Crystal record: Sr2Pd2Bi3 (C2/m)

The starting structure is a calculated one from the Alexandria database (agm003311524).

r2SCAN: meta-GGA DFT (our DFT code), gave the structure
HSE06: hybrid DFT (our DFT code), at the r2SCAN geometry
PBEsol: plane-wave DFT (our DFT code), relaxed for itself
PET-MAD-S 1.6: machine-learned potential, relaxed for itself

Computing times, on virtual CPUs of a shared AMD EPYC server
Method | k-points | One run
r2SCAN (our DFT code) | 10×10×5 | 3.3 min on 2 CPUs
r2SCAN (VASP) | 10×10×5 | not given
PBEsol (our DFT code) | 10×10×5 | 93 s on 1 CPU
r2SCAN+SOC (our DFT code) | 10×10×5 | 1.8 min on 4 CPUs
v2-sregTM (VASP) | 10×10×5 | not given
HSE06 (our DFT code) | 10×10×5 | 64 s on 16 CPUs
PET-MAD-S 1.6 | n/a | under 1 s on 1 CPU
One run is the wall time to compute the 7-atom cell from scratch, at fixed geometry with those k-points, plus any analysis of its bands, orbitals and charges, which differs between methods.

HSE06 tends to make a metal's bands too wide and its moments too large, so a GGA is often nearer to measurement. The density of states is a broadened average over interpolated bands, and can be 20% or more from the value at the Fermi level itself.

The crystal is monoclinic (C2/m). Its primitive cell in extended XYZ format, in Å:
7
Lattice="5.7271 -2.2846 0.0286 5.7271 2.2846 0.0286 -2.8544 0 7.4104" pbc="T T T"
Sr 3.434 0 1.559
Sr 5.166 0 5.908
Pd 1.943 0 5.586
Pd 6.657 0 1.882
Bi 0 0 0
Bi 0.131 0 3.352
Bi 8.469 0 4.116

Property | r2SCAN | HSE06 | PBEsol | PET-MAD-S 1.6
Formation energy (eV/atom) | −0.632 | n/a | −0.604 | −0.653
Volume per atom (Å³) | 27.76 | n/a | 26.82 | 27.70
Bulk modulus (GPa) | n/a | n/a | 55 | 48
Density of states at E_F (states/eV per atom) | 0.47 | 0.38 | 0.51 | n/a
Shear modulus (GPa) | n/a | n/a | 18 | 18
Debye temperature from elasticity (K) | n/a | n/a | 160 | 159
Highest phonon at Γ (cm⁻¹) | n/a | n/a | 127 | 124

It has no band gap in r2SCAN. It has none in HSE06 either.

At 0 K, PBEsol finds no imaginary vibration at the zone centre.